Relaxed structures: K10N3I

A uniaxial stress strained K10N3I along [0001]. Positive strain is tensile. Indices refer to the conventional cell of the ordered crystal (P-6m2). The atoms and the rest of the lattice relaxed, so that the only stress is the imposed one.

K10N3I (P-6m2), +1.2% uniaxial strain along [0001], relaxed in PBEsol (VASP):
{"group": "P-6m2", "cell": {"a": 10.36, "c": 5.499}, "sites": [["I", "1b", 0, 0, 0.5], ["K", "1c", "1/3", "2/3", 0], ["K", "3j", 0.161, 0.322, 0], ["K", "3j", 0.4311, 0.2155, 0], ["K", "3k", 0.0167, 0.5083, 0.5], ["N", "3j", 0.0215, 0.5108, 0]]}

K10N3I (P-6m2), +2.4% uniaxial strain along [0001], relaxed in PBEsol (VASP):
{"group": "P-6m2", "cell": {"a": 10.336, "c": 5.564}, "sites": [["I", "1b", 0, 0, 0.5], ["K", "1c", "1/3", "2/3", 0], ["K", "3j", 0.161, 0.3221, 0], ["K", "3j", 0.431, 0.2155, 0], ["K", "3k", 0.0167, 0.5084, 0.5], ["N", "3j", 0.0215, 0.5107, 0]]}

K10N3I (P-6m2), +3.6% uniaxial strain along [0001], relaxed in PBEsol (VASP):
{"group": "P-6m2", "cell": {"a": 10.312, "c": 5.629}, "sites": [["I", "1b", 0, 0, 0.5], ["K", "1c", "1/3", "2/3", 0], ["K", "3j", 0.1611, 0.3221, 0], ["K", "3j", 0.431, 0.2155, 0], ["K", "3k", 0.0168, 0.5084, 0.5], ["N", "3j", 0.0215, 0.5107, 0]]}

K10N3I (P-6m2), +3.6% uniaxial strain along [0001], other dimensions held, relaxed in PBEsol (VASP):
{"group": "P-6m2", "cell": {"a": 10.378, "c": 5.629}, "sites": [["I", "1b", 0, 0, 0.5], ["K", "1c", "1/3", "2/3", 0], ["K", "3j", 0.1615, 0.323, 0], ["K", "3j", 0.4316, 0.2158, 0], ["K", "3k", 0.0169, 0.5085, 0.5], ["N", "3j", 0.0216, 0.5108, 0]]}
